Eu3B2Se6 (C2/c)

The starting structure is that of Sr3B2S6 (C2/c), with Sr replaced by Eu, and S replaced by Se.

Method
VASP relaxed the atoms and the lattice in PBE+U, with PBE PAW potentials (B, Se, Eu), a 520 eV cutoff, Gaussian smearing of 0.05 eV, U = 6 eV on Eu f and 4×4×2 k-points along the computed cell's own vectors. The spins are collinear and spin–orbit coupling is left out, so no moment has an orbital part. An atom's moment is the part within a sphere round it, so the atoms' moments needn't add up to the cell's. In a test, a search of spin orders like the one below ended with antiparallel spins for three in four known antiferromagnets, and with parallel ones for seven in eight ferromagnets.

Computing times, on virtual CPUs of a shared server
Method | k-points | Work | Runs | Total CPU time
PBE+U (VASP) | 4×4×2 | 1 cell of 22 atoms, relaxed | 7 | 31 h
A total includes any relaxation, mostly from another method's geometry, and further runs for band edges, spin states, other properties or references, whose cells and meshes can differ.

The PBE+U formation energy is against the pure elements, each relaxed by the same method. It includes the fitted corrections of Wang et al. (2021) that the Materials Project uses: −0.472 eV for each Se. In a test on known compounds, such values lay typically 0.05 eV per atom from measured enthalpies, and over 0.18 in one case of ten. It doesn't show whether the crystal is stable against other compounds.

Structure
The crystal is monoclinic, C2/c (No. 15), with a = 10.605 Å, b = 6.976 Å, c = 16.247 Å, β = 103.0°. These and the sites are of the conventional cell, and the computed one has 22 atoms.

Element | Site | Position | Spin moment in PBE+U (μB)
B | 8f | 0.1383, 0.3936, 0.3650 | 0.00
Se | 8f | 0.0714, 0.1942, 0.4312 | −0.03
Se | 8f | 0.2242, 0.2990, 0.2779 | −0.03
Se | 8f | 0.3896, 0.1624, 0.1058 | −0.03
Eu | 8f | 0.1616, 0.4893, 0.0866 | 6.74
Eu | 4e | 0, 0.0161, 3/4 | 6.74

Results
Property | Method and value
Net spin moment of the 22-atom cell | PBE+U gives 42.00 μB
Formation energy | PBE+U gives −1.408 eV/atom
Volume | PBE+U gives 26.62 Å³ per atom

In PBE+U the state given has parallel spins, and a gap at the computed k-points. Its spins started with sizes of 7 μB on Eu. The crystal was first relaxed from a start with parallel spins, and two other patterns of signs were then tried at that geometry. The first state is the one given. The nearest other had antiparallel spins that don't cancel, with a net moment of 28.00 μB for this cell, and lay within 1 meV per atom of Eu of it, above or below. So small a difference leaves the true order open. The relaxation kept the symmetry of the atoms and their starting spins. Any distortions of under 0.02 Å were then averaged out.